Relaxed structures: PdAl

Films of PdAl with (110) faces were cut to different thicknesses. Each has the bulk's composition, and bare surfaces. The in-plane lattice was held at the bulk's, and all atoms relaxed.

The (110) surface of PdAl (Pm-3m), 6.5 Å film, relaxed in PBEsol (Quantum ESPRESSO):
6
Lattice="3.044 0 0 0 4.3049 0 0 0 17.304" pbc="T T F"
Al 0 2.152 6.45
Pd 1.522 0 6.621
Al 0 0 8.652
Pd 1.522 2.152 8.652
Pd 1.522 0 10.683
Al 0 2.152 10.854

The (110) surface of PdAl (Pm-3m), 8.6 Å film, relaxed in PBEsol (Quantum ESPRESSO):
8
Lattice="3.044 0 0 0 4.3049 0 0 0 19.456" pbc="T T F"
Al 0 2.152 6.478
Pd 1.522 0 6.592
Al 0 0 8.597
Pd 1.522 2.152 8.73
Pd 1.522 0 10.726
Al 0 2.152 10.859
Pd 1.522 2.152 12.864
Al 0 0 12.978

The (110) surface of PdAl (Pm-3m), 10.8 Å film, relaxed in PBEsol (Quantum ESPRESSO):
10
Lattice="3.044 0 0 0 4.3049 0 0 0 21.608" pbc="T T F"
Al 0 2.152 6.474
Pd 1.522 0 6.597
Al 0 0 8.616
Pd 1.522 2.152 8.721
Pd 1.522 0 10.804
Al 0 2.152 10.804
Pd 1.522 2.152 12.887
Al 0 0 12.992
Pd 1.522 0 15.011
Al 0 2.152 15.134

The (110) surface of PdAl (Pm-3m), 12.9 Å film, relaxed in PBEsol (Quantum ESPRESSO):
12
Lattice="3.044 0 0 0 4.3049 0 0 0 23.76" pbc="T T F"
Al 0 2.152 6.462
Pd 1.522 0 6.597
Al 0 0 8.613
Pd 1.522 2.152 8.706
Pd 1.522 0 10.781
Al 0 2.152 10.822
Al 0 0 12.938
Pd 1.522 2.152 12.979
Pd 1.522 0 15.054
Al 0 2.152 15.147
Pd 1.522 2.152 17.163
Al 0 0 17.298
